Relaxed structures: Sb

The outermost plane of Sb on both faces of a (10-11) film of Sb was replaced by Ge, As or Bi. The film has 6 atoms in its cell. They relaxed, at the in-plane lattice that an earlier step gave it.

A (10-11) film of Sb, about 11 Å thick, with Ge for the outermost Sb, relaxed in PBE (VASP):
6
Lattice="4.3771 0 0 -2.1885 4.033 0 0 0 21.9638" pbc="T T F"
Ge 2.189 2.021 6.628
Sb 0 0.661 7.795
Sb 0 2.366 10.211
Sb 2.189 1.197 11.753
Sb 2.189 2.902 14.168
Ge 0 1.542 15.336
